Relaxed structures: PtCu

In PtCu, every Pt atom was replaced by Al or Co. Each began in the structure of PtCu, and the atoms and the lattice relaxed within its symmetry.

PtCu (Pmmn), relaxed in PBEsol (VASP):
{"group": "Pmmn", "origin": 2, "cell": {"a": 2.682, "b": 3.772, "c": 5.29}, "sites": [["Cu", "2a", 0.25, 0.25, 0.1237], ["Pt", "2a", 0.25, 0.25, 0.6395]]}

PtCu (Pmmn), relaxed in RPBE (SIESTA):
{"group": "Pmmn", "origin": 2, "cell": {"a": 2.731, "b": 3.889, "c": 5.406}, "sites": [["Cu", "2a", 0.25, 0.25, 0.1236], ["Pt", "2a", 0.25, 0.25, 0.6374]]}

AlCu (Pmmn), relaxed in PBEsol (VASP):
{"group": "Pmmn", "origin": 2, "cell": {"a": 2.844, "b": 3.646, "c": 5.102}, "sites": [["Al", "2a", 0.25, 0.25, 0.6469], ["Cu", "2a", 0.25, 0.25, 0.135]]}

CoCu (Pmmn), spin-polarized, relaxed in RPBE (SIESTA):
{"group": "Pmmn", "origin": 2, "cell": {"a": 2.552, "b": 3.591, "c": 5.177}, "sites": [["Co", "2a", 0.25, 0.25, 0.6079], ["Cu", "2a", 0.25, 0.25, 0.1218]]}

CoCu (Pmmn), held on the lattice of PtCu, spin-polarized, relaxed in PBEsol (VASP) (doubtful):
{"group": "Pmmn", "origin": 2, "cell": {"a": 2.682, "b": 3.772, "c": 5.29}, "sites": [["Co", "2a", 0.25, 0.25, 0.6001], ["Cu", "2a", 0.25, 0.25, 0.1215]]}
